Hf4GaGe (P4/mbm)

This crystal was derived from Hf2Ge (I4/mcm) by making a 2 + 2 superlattice of Ge and Ga (001) planes.

Method
The geometry is from r2SCAN (VASP, 500 eV cutoff) under symmetry constraints. Single-point runs followed with rMS-RPBEl (VASP). Values from PBEsol (GPAW) and the machine-learned potential PET-MAD-S 1.6 follow a separate relaxation.

Computing times, on virtual CPUs of a shared AMD EPYC server
Method | k-points | One run
r2SCAN (VASP) | 5×5×3 | not given
r2SCAN (GPAW) | 5×5×3 | 14 min on 8 CPUs
PBEsol (GPAW) | 5×5×3 | 3.1 min on 6 CPUs
rMS-RPBEl (VASP) | 5×5×3 | not given
PET-MAD-S 1.6 | n/a | under 1 s on 1 CPU
One run is the wall time to compute the 24-atom cell from scratch, at fixed geometry with those k-points, plus any analysis of its bands, orbitals and charges, which differs between methods.

In a related crystal, the density of states within 0.4 eV of E_F still moved on a denser k-mesh. rMS-RPBEl is a regularised meta-GGA “made simple”, meant for molecules on metals. The density of states is a broadened average over interpolated bands, and can be 20% or more from the value at the Fermi level itself.

Properties
Property | Method and value
Formation energy (eV/atom) | r2SCAN gives −0.603, PBEsol gives −0.575, PET-MAD-S 1.6 gives −0.607
Volume per atom (Å³) | r2SCAN gives 19.28, PBEsol gives 19.07, PET-MAD-S 1.6 gives 19.31
Bulk modulus (GPa) | PET-MAD-S 1.6 gives 111
Density of states within 0.4 eV of E_F (states/eV per atom) | r2SCAN gives 0.66, PBEsol gives 0.75, rMS-RPBEl gives 0.72

It has no band gap in r2SCAN, and the states at the Fermi level are mainly Hf d.

Stability
At 0 K, PET-MAD-S 1.6 finds no imaginary vibration at the zone centre.

Structure
{"space_group": "P4/mbm (No. 127)", "abc_angstrom": [6.646, 6.646, 10.48], "angles": [90, 90, 90], "sites": [["Ga", "4e", 0, 0, 0.1237], ["Ge", "4e", 0, 0, 0.3725], ["Hf", "8k", 0.1542, 0.3458, 0.2497], ["Hf", "4g", 0.3464, 0.1536, 0], ["Hf", "4h", 0.3449, 0.1551, 0.5]]}